Computed properties of Li2BaSrAs2 (P-3m1)

Li2BaSrAs2 was built from Li2BaSrP2 (P-3m1) by replacing P by As.

r2SCAN: meta-GGA DFT (VASP), gave the structure
HSE06: hybrid DFT (VASP), at the r2SCAN geometry

Computing times, on virtual CPUs of a shared Intel Xeon server
Method | k-points | One run
r2SCAN (VASP) | 7×7×3 | not given
rSCAN (GPAW) | 7×7×3 | 2.1 min on 2 CPUs
PBE0 (VASP) | 4×4×2 | not given
HSE06 (VASP) | 4×4×2 | not given
One run is the wall time to compute the 6-atom cell from scratch, at fixed geometry with those k-points, plus any analysis of its bands, orbitals and charges, which differs between methods.

A mobility here is the drift mobility that phonons alone allow, with no impurities, defects or alloy disorder; a Hall mobility can be 0.6 to 2 times that. It is from the Boltzmann equation at the r2SCAN geometry, with bands fitted to a separate HSE06 run and spin–orbit coupling added. The phonons and couplings are PBEsol's, as the program for them takes no meta-GGA. The phonons are adjusted to match the speeds of sound and zone-centre vibrations of r2SCAN (VASP), and PBEsol's permittivity is lowered by a rule tuned to measured ones. In tests with r2SCAN the mobility was 0.7 to 1.2 times the highest measured one for the purest crystals (Si, Ge, GaAs and InP). Across 33 crystals this ratio was typically 1.3, as it was with PBEsol, and between 0.8 and 5 in four cases out of five. A change of under about 10% can be numerical. For electrons, two kinds of valley lie so close in energy that HSE06's usual error could change the mobility greatly.

The crystal is trigonal (P-3m1). Its primitive cell in extended XYZ format, in Å:
6
Lattice="4.5581 0 0 -2.279 3.9474 0 0 0 8.4769" pbc="T T T"
Li 0 2.632 2.329
Li 2.279 1.316 6.148
As 0 2.632 6.237
As 2.279 1.316 2.24
Sr 0 0 4.238
Ba 0 0 0

At 0 K, r2SCAN finds no imaginary vibration at the zone centre.

Method | Band gap (eV) | Formation energy (eV/atom) | Volume per atom (Å³) | Electron mobility at 300 K (mean over directions), in cm²/(V s)
r2SCAN | 1.30 | −1.209 | 25.42 | 34.0
HSE06 | 1.57 | n/a | n/a | n/a

In r2SCAN the gap is indirect; the valence edge is mainly As p; the conduction edge is mainly Ba d and Sr d. N12 typically makes a semiconductor's gap 0.9 eV too narrow. N12 in the program VASP disagrees on the band gap, giving 0.64 eV. PBE0 typically makes a semiconductor's gap 0.5 eV too wide. The hybrid PBE0 in the program VASP disagrees on the band gap, giving 2.21 eV.